Relaxed structures: PtCuAl3

Films of PtCuAl3 with (11-20) faces were cut to different thicknesses. Each has the bulk's composition, and bare surfaces. The in-plane lattice was held at the bulk's, and all atoms relaxed.

PtCuAl3 (P3m1), relaxed in r2SCAN (VASP):
{"group": "P3m1", "cell": {"a": 4.202, "c": 5.033}, "sites": [["Al", "1a", 0, 0, 0.6463], ["Al", "1b", "1/3", "2/3", 0.9854], ["Al", "1c", "2/3", "1/3", 0.3569], ["Cu", "1a", 0, 0, 0.1604], ["Pt", "1c", "2/3", "1/3", 0.851]]}

The (11-20) surface of PtCuAl3 (P3m1), 4.2 Å film, relaxed in r2SCAN (VASP):
10
Lattice="5.0327 0 0 0 7.2773 0 0 0 15.1019" pbc="T T F"
Pt 0.751 1.186 6.545
Al 0.033 3.636 6.457
Cu 4.254 6.076 6.495
Al 3.257 1.17 6.57
Al 1.771 6.126 6.621
Al 1.771 2.487 8.481
Al 3.257 4.809 8.531
Cu 4.254 2.437 8.607
Pt 0.751 4.824 8.557
Al 0.033 7.275 8.645

The (11-20) surface of PtCuAl3 (P3m1), 6.3 Å film, relaxed in r2SCAN (VASP):
15
Lattice="5.0327 0 0 0 7.2773 0 0 0 17.2038" pbc="T T F"
Al 0.133 3.64 6.42
Al 3.235 1.163 6.509
Cu 4.257 6.045 6.543
Al 1.767 6.138 6.55
Pt 0.723 1.213 6.613
Al 1.773 2.412 8.602
Cu 4.22 2.494 8.602
Pt 0.753 4.796 8.602
Al 3.236 4.867 8.602
Al 5.017 7.252 8.602
Pt 0.723 1.213 10.591
Al 3.235 1.163 10.694
Cu 4.257 6.045 10.661
Al 1.767 6.138 10.654
Al 0.133 3.64 10.784

The (11-20) surface of PtCuAl3 (P3m1), 8.4 Å film, relaxed in r2SCAN (VASP):
20
Lattice="5.0327 0 0 0 7.2773 0 0 0 19.3058" pbc="T T F"
Al 0.135 3.655 6.426
Al 3.243 1.165 6.508
Cu 4.262 6.043 6.531
Al 1.753 6.119 6.511
Pt 0.73 1.213 6.579
Al 3.226 4.855 8.533
Al 1.775 2.425 8.562
Cu 4.22 2.463 8.635
Al 0.048 7.259 8.576
Pt 0.739 4.828 8.679
Pt 0.739 1.19 10.626
Al 0.048 3.621 10.73
Al 1.775 6.063 10.743
Cu 4.22 6.102 10.671
Al 3.226 1.216 10.773
Pt 0.73 4.851 12.727
Cu 4.262 2.405 12.775
Al 1.753 2.481 12.795
Al 3.243 4.804 12.798
Al 0.135 0.016 12.88
